Relaxed structures: MgCdHg2Se4

In MgCdHg2Se4, one Cd atom in 4 was replaced by Zn or Tl. All runs used one cell of 32 atoms, in which the atoms and the lattice relaxed.

MgCdHg2Se4 (I-42m), relaxed in r2SCAN+D3(BJ):
{"group": "I-42m", "cell": {"a": 6.098, "c": 12.064}, "sites": [["Cd", "2b", 0, 0, 0.5], ["Hg", "4d", 0, 0.5, 0.25], ["Mg", "2a", 0, 0, 0], ["Se", "8i", 0.2443, 0.2443, 0.8793]]}

Zn substituting for Cd in MgCdHg2Se4 (I-42m), 1 in 4, relaxed in r2SCAN:
{"group": "I-4m2", "cell": {"a": 8.624, "c": 24.172}, "sites": [["Cd", "2a", 0, 0, 0], ["Cd", "2c", 0, 0.5, 0.25], ["Cd", "2d", 0, 0.5, 0.75], ["Hg", "16j", 0.2451, 0.2461, 0.3765], ["Mg", "4e", 0, 0, 0.247], ["Mg", "4f", 0, 0.5, 0.5], ["Se", "8i", 0, 0.2417, 0.4443], ["Se", "8i", 0, 0.2418, 0.6905], ["Se", "8i", 0, 0.2477, 0.1872], ["Se", "8i", 0, 0.2559, 0.9395], ["Zn", "2b", 0, 0, 0.5]]}

Zn substituting for Cd in MgCdHg2Se4 (I-42m), 1 in 4, relaxed in PBEsol:
{"group": "I-4m2", "cell": {"a": 8.575, "c": 23.983}, "sites": [["Cd", "2a", 0, 0, 0], ["Cd", "2c", 0, 0.5, 0.25], ["Cd", "2d", 0, 0.5, 0.75], ["Hg", "16j", 0.2454, 0.2463, 0.3765], ["Mg", "4e", 0, 0, 0.2469], ["Mg", "4f", 0, 0.5, 0.0002], ["Se", "8i", 0, 0.2405, 0.4438], ["Se", "8i", 0, 0.2433, 0.6901], ["Se", "8i", 0, 0.2492, 0.1869], ["Se", "8i", 0, 0.2547, 0.9392], ["Zn", "2b", 0, 0, 0.5]]}

Zn substituting for Cd in MgCdHg2Se4 (I-42m), 1 in 4, relaxed in r2SCAN+D3(BJ):
{"group": "I-4m2", "cell": {"a": 8.579, "c": 24.019}, "sites": [["Cd", "2a", 0, 0, 0], ["Cd", "2c", 0, 0.5, 0.25], ["Cd", "2d", 0, 0.5, 0.75], ["Hg", "16j", 0.245, 0.246, 0.3766], ["Mg", "4e", 0, 0, 0.2468], ["Mg", "4f", 0, 0.5, 0.0001], ["Se", "8i", 0, 0.2415, 0.6906], ["Se", "8i", 0, 0.2418, 0.4444], ["Se", "8i", 0, 0.2477, 0.1872], ["Se", "8i", 0, 0.2562, 0.9395], ["Zn", "2b", 0, 0, 0.5]]}

Zn substituting for Cd in MgCdHg2Se4 (I-42m), 1 in 4, relaxed in HSE06:
{"group": "I-4m2", "cell": {"a": 8.623, "c": 24.221}, "sites": [["Cd", "2a", 0, 0, 0], ["Cd", "2c", 0, 0.5, 0.25], ["Cd", "2d", 0, 0.5, 0.75], ["Hg", "16j", 0.2458, 0.2466, 0.3764], ["Mg", "4e", 0, 0, 0.2474], ["Mg", "4f", 0, 0.5, 0], ["Se", "8i", 0, 0.2423, 0.69], ["Se", "8i", 0, 0.2427, 0.4435], ["Se", "8i", 0, 0.2475, 0.1872], ["Se", "8i", 0, 0.2558, 0.9393], ["Zn", "2b", 0, 0, 0.5]]}

Tl substituting for Cd in MgCdHg2Se4 (I-42m), 1 in 4, relaxed in r2SCAN:
{"group": "I-4m2", "cell": {"a": 8.706, "c": 24.422}, "sites": [["Cd", "2a", 0, 0, 0], ["Cd", "2c", 0, 0.5, 0.25], ["Cd", "2d", 0, 0.5, 0.75], ["Hg", "16j", 0.2454, 0.2464, 0.8735], ["Mg", "4e", 0, 0, 0.253], ["Mg", "4f", 0, 0.5, 0.5004], ["Se", "8i", 0, 0.2414, 0.192], ["Se", "8i", 0, 0.2471, 0.6887], ["Se", "8i", 0, 0.2549, 0.9397], ["Se", "8i", 0, 0.2682, 0.4351], ["Tl", "2b", 0, 0, 0.5]]}

Tl substituting for Cd in MgCdHg2Se4 (I-42m), 1 in 4, relaxed in PBEsol:
{"group": "I-4m2", "cell": {"a": 8.648, "c": 24.274}, "sites": [["Cd", "2a", 0, 0, 0], ["Cd", "2c", 0, 0.5, 0.25], ["Cd", "2d", 0, 0.5, 0.75], ["Hg", "16j", 0.2455, 0.2467, 0.8735], ["Mg", "4e", 0, 0, 0.2528], ["Mg", "4f", 0, 0.5, 0.5005], ["Se", "8i", 0, 0.243, 0.1915], ["Se", "8i", 0, 0.2485, 0.6884], ["Se", "8i", 0, 0.2534, 0.9393], ["Se", "8i", 0, 0.2659, 0.4351], ["Tl", "2b", 0, 0, 0.5]]}

Tl substituting for Cd in MgCdHg2Se4 (I-42m), 1 in 4, relaxed in r2SCAN+D3(BJ):
{"group": "I-4m2", "cell": {"a": 8.661, "c": 24.275}, "sites": [["Cd", "2a", 0, 0, 0], ["Cd", "2c", 0, 0.5, 0.25], ["Cd", "2d", 0, 0.5, 0.75], ["Hg", "16j", 0.2453, 0.2463, 0.8735], ["Mg", "4e", 0, 0, 0.2531], ["Mg", "4f", 0, 0.5, 0.5005], ["Se", "8i", 0, 0.2411, 0.1921], ["Se", "8i", 0, 0.247, 0.6887], ["Se", "8i", 0, 0.2551, 0.9398], ["Se", "8i", 0, 0.2683, 0.4352], ["Tl", "2b", 0, 0, 0.5]]}

Tl substituting for Cd in MgCdHg2Se4 (I-42m), 1 in 4, relaxed in HSE06:
{"group": "I-4m2", "cell": {"a": 8.7, "c": 24.483}, "sites": [["Cd", "2a", 0, 0, 0], ["Cd", "2c", 0, 0.5, 0.25], ["Cd", "2d", 0, 0.5, 0.75], ["Hg", "16j", 0.2458, 0.2467, 0.8735], ["Mg", "4e", 0, 0, 0.2527], ["Mg", "4f", 0, 0.5, 0.5004], ["Se", "8i", 0, 0.2417, 0.1915], ["Se", "8i", 0, 0.247, 0.6885], ["Se", "8i", 0, 0.2548, 0.9393], ["Se", "8i", 0, 0.2671, 0.4352], ["Tl", "2b", 0, 0, 0.5]]}
